Monoclinic Ag2Cd3Sn from first principles

This crystal was modelled from Ag2In3Sn (C2/m; itself made from In by substitution) by replacing In by Cd.

Method
We optimised the atoms and lattice with plane-wave r2SCAN in VASP, keeping the symmetry. For comparison we relaxed it with PBEsol (VASP).

Computing times, on virtual CPUs of a shared Intel Xeon server
Method | k-points | One run
r2SCAN (VASP) | 9×9×6 | not given
r2SCAN (GPAW) | 9×9×6 | 4.7 min on 8 CPUs
PBEsol (VASP) | 9×9×6 | not given
rSCAN (VASP) | 9×9×6 | not given
One run is the wall time to compute the 6-atom cell from scratch, at fixed geometry with those k-points, plus any analysis of its bands, orbitals and charges, which differs between methods.

The density of states is a broadened average over interpolated bands, and can be 20% or more from the value at the Fermi level itself.

Structure
The crystal is monoclinic (C2/m). Its primitive cell in extended XYZ format, in Å:
6
Lattice="4.8962 -2.1606 0.0554 4.8962 2.1606 0.0554 -1.8913 0 5.8651" pbc="T T T"
Ag 1.943 0 3.885
Ag 5.958 0 2.091
Cd -0.946 0 2.933
Cd 2.913 0 1.097
Cd 4.988 0 4.879
Sn 0 0 0

Properties
Property | r2SCAN | PBEsol
Formation energy (eV/atom) | 0.052 | 0.009
Volume per atom (Å³) | 20.76 | 20.02
Density of states at E_F (states/eV per atom) | 0.31 | 0.32

It has no band gap in r2SCAN. The machine-learned potential PET-OMAD-S has no result, as it relaxes the parent to another structure.

Stability
In r2SCAN it is unstable against its elements.